Relaxed structures: CsGaBr4

Films of CsGaBr4 with (100) faces were cut to different thicknesses. Each has the bulk's composition, and bare surfaces. The in-plane lattice was held at the bulk's, and all atoms relaxed.

CsGaBr4 (Pnma), relaxed in r2SCAN:
{"group": "Pnma", "cell": {"a": 12.323, "b": 7.525, "c": 10.096}, "sites": [["Br", "4c", 0.1015, 0.75, 0.4015], ["Br", "4c", 0.212, 0.25, 0.5451], ["Br", "8d", 0.0869, 0.5003, 0.834], ["Cs", "4c", 0.1808, 0.25, 0.1643], ["Ga", "4c", 0.0692, 0.25, 0.6968]]}

CsGaBr4 (Pnma), relaxed in PBEsol:
{"group": "Pnma", "cell": {"a": 12.161, "b": 7.427, "c": 9.985}, "sites": [["Br", "4c", 0.1029, 0.75, 0.402], ["Br", "4c", 0.2153, 0.25, 0.5449], ["Br", "8d", 0.0878, 0.5034, 0.8362], ["Cs", "4c", 0.1806, 0.25, 0.1661], ["Ga", "4c", 0.07, 0.25, 0.6971]]}

CsGaBr4 (Pnma), relaxed in r2SCAN+D3(BJ)-ATM:
{"group": "Pnma", "cell": {"a": 12.2, "b": 7.454, "c": 9.971}, "sites": [["Br", "4c", 0.1012, 0.75, 0.4085], ["Br", "4c", 0.2162, 0.25, 0.5459], ["Br", "8d", 0.0855, 0.5018, 0.8348], ["Cs", "4c", 0.1806, 0.25, 0.1666], ["Ga", "4c", 0.0694, 0.25, 0.6954]]}

The (100) surface of CsGaBr4 (Pnma), 6.1 Å film, relaxed in r2SCAN:
12
Lattice="7.5235 0 0 0 10.1154 0 0 0 18.2937" pbc="T T F"
Br 1.881 9.481 6.579
Br 0 6.187 7.286
Br 3.762 6.187 7.286
Ga 1.881 7.492 7.784
Cs 1.881 2.913 7.988
Br 5.643 2.138 8.201
Br 1.881 7.977 10.092
Cs 5.643 7.202 10.305
Ga 5.643 2.623 10.51
Br 0 3.929 11.008
Br 3.761 3.929 11.008
Br 5.643 0.634 11.714

The (100) surface of CsGaBr4 (Pnma), 6.1 Å film, relaxed in PBEsol:
12
Lattice="7.4011 0 0 0 10.0637 0 0 0 18.2937" pbc="T T F"
Br 1.85 9.47 6.663
Br 3.725 6.15 7.288
Br 7.377 6.15 7.288
Ga 1.85 7.454 7.816
Cs 1.85 2.959 8.019
Br 5.551 2.2 8.158
Br 1.85 7.863 10.136
Cs 5.551 7.105 10.274
Ga 5.551 2.61 10.478
Br 0.024 3.914 11.005
Br 3.676 3.914 11.005
Br 5.551 0.593 11.63

The (100) surface of CsGaBr4 (Pnma), 6.1 Å film, relaxed in HSE06:
12
Lattice="7.6475 0 0 0 10.276 0 0 0 18.2937" pbc="T T F"
Br 1.912 9.658 6.548
Br 0.031 6.352 7.249
Br 3.793 6.352 7.249
Ga 1.912 7.665 7.748
Cs 1.912 2.998 8.005
Br 5.736 2.146 8.234
Br 1.912 8.13 10.06
Cs 5.736 7.278 10.289
Ga 5.736 2.611 10.545
Br 3.855 3.924 11.044
Br 7.616 3.924 11.044
Br 5.736 0.618 11.746

The (100) surface of CsGaBr4 (Pnma), 12.2 Å film, relaxed in r2SCAN:
24
Lattice="7.5235 0 0 0 10.1154 0 0 0 24.3731" pbc="T T F"
Br 1.881 9.61 6.566
Cs 1.881 3.122 7.442
Br 3.773 6.366 7.371
Br 7.513 6.366 7.371
Br 5.643 2.266 7.597
Ga 1.881 7.67 7.858
Ga 5.643 2.459 9.928
Br 1.881 8.176 10.148
Br 0.02 3.661 10.607
Br 3.742 3.661 10.607
Cs 5.643 6.926 10.669
Br 5.643 0.411 11.004
Br 1.881 5.468 13.369
Cs 1.881 1.869 13.704
Br 3.782 8.719 13.766
Br 7.504 8.719 13.766
Br 5.643 3.118 14.226
Ga 1.881 7.516 14.445
Ga 5.643 2.613 16.515
Br 1.881 7.323 16.776
Cs 5.643 8.179 16.931
Br 0.011 1.308 17.002
Br 3.751 1.308 17.002
Br 5.643 4.552 17.807

The (100) surface of CsGaBr4 (Pnma), 12.2 Å film, relaxed in PBEsol:
24
Lattice="7.4011 0 0 0 10.0637 0 0 0 24.3731" pbc="T T F"
Br 1.85 9.57 6.616
Br 3.733 6.297 7.36
Br 7.368 6.297 7.36
Br 5.551 2.303 7.64
Cs 1.85 3.116 7.556
Ga 1.85 7.606 7.865
Ga 5.551 2.466 9.975
Br 1.85 8.06 10.162
Cs 5.551 6.909 10.565
Br 0.04 3.676 10.665
Br 3.661 3.676 10.665
Br 5.551 0.404 11.026
Br 1.85 5.435 13.348
Br 3.741 8.708 13.708
Br 7.361 8.708 13.708
Cs 1.85 1.878 13.808
Br 5.551 3.028 14.211
Ga 1.85 7.498 14.398
Ga 5.551 2.575 16.509
Br 1.85 7.335 16.733
Cs 5.551 8.148 16.817
Br 0.033 1.265 17.013
Br 3.668 1.265 17.013
Br 5.551 4.539 17.758

The (100) surface of CsGaBr4 (Pnma), 18.2 Å film, relaxed in r2SCAN:
36
Lattice="7.5235 0 0 0 10.1154 0 0 0 30.4525" pbc="T T F"
Br 1.881 9.747 6.747
Cs 1.881 3.296 7.175
Br 5.643 1.951 7.385
Br 3.773 6.521 7.581
Br 7.512 6.521 7.581
Ga 1.881 7.824 8.065
Ga 5.643 2.213 9.701
Br 0.018 3.461 10.318
Br 3.743 3.461 10.318
Br 1.881 8.339 10.35
Br 5.643 0.243 10.927
Cs 5.643 6.67 11.039
Cs 1.881 1.523 13.063
Br 1.881 5.298 13.115
Br 5.643 3.381 13.715
Br 3.786 8.486 13.953
Br 7.499 8.486 13.953
Ga 1.881 7.193 14.459
Ga 5.643 2.922 15.993
Br 0.024 1.629 16.499
Br 3.738 1.629 16.499
Br 1.881 6.734 16.737
Br 5.643 4.818 17.337
Cs 5.643 8.592 17.389
Cs 1.881 3.445 19.413
Br 1.881 9.872 19.526
Br 5.643 1.777 20.103
Br 3.78 6.655 20.135
Br 7.505 6.655 20.135
Ga 1.881 7.902 20.752
Ga 5.643 2.291 22.387
Br 0.012 3.595 22.872
Br 3.75 3.595 22.872
Br 1.881 8.164 23.067
Cs 5.643 6.819 23.278
Br 5.643 0.369 23.706

The (100) surface of CsGaBr4 (Pnma), 18.2 Å film, relaxed in PBEsol:
36
Lattice="7.4011 0 0 0 10.0637 0 0 0 30.4525" pbc="T T F"
Br 1.85 9.547 6.555
Cs 1.85 3.112 7.339
Br 3.735 6.306 7.402
Br 7.367 6.306 7.402
Br 5.551 2.043 7.481
Ga 1.85 7.627 7.874
Ga 5.551 2.295 9.8
Br 1.85 8.151 10.156
Br 0.04 3.538 10.442
Br 3.66 3.538 10.442
Cs 5.551 6.776 10.703
Br 5.551 0.301 10.978
Br 1.85 5.353 13.076
Cs 1.85 1.703 13.334
Br 5.551 3.137 13.823
Br 3.748 8.575 13.765
Br 7.354 8.575 13.765
Ga 1.85 7.305 14.336
Ga 5.551 2.759 16.117
Br 1.85 6.927 16.63
Br 0.047 1.488 16.688
Br 3.653 1.488 16.688
Cs 5.551 8.361 17.119
Br 5.551 4.71 17.376
Br 1.85 9.763 19.475
Cs 1.85 3.287 19.749
Br 3.741 6.525 20.011
Br 7.361 6.525 20.011
Br 5.551 1.913 20.297
Ga 1.85 7.768 20.652
Ga 5.551 2.437 22.579
Br 1.85 8.02 22.971
Br 0.034 3.758 23.051
Br 3.667 3.758 23.051
Cs 5.551 6.951 23.114
Br 5.551 0.516 23.898
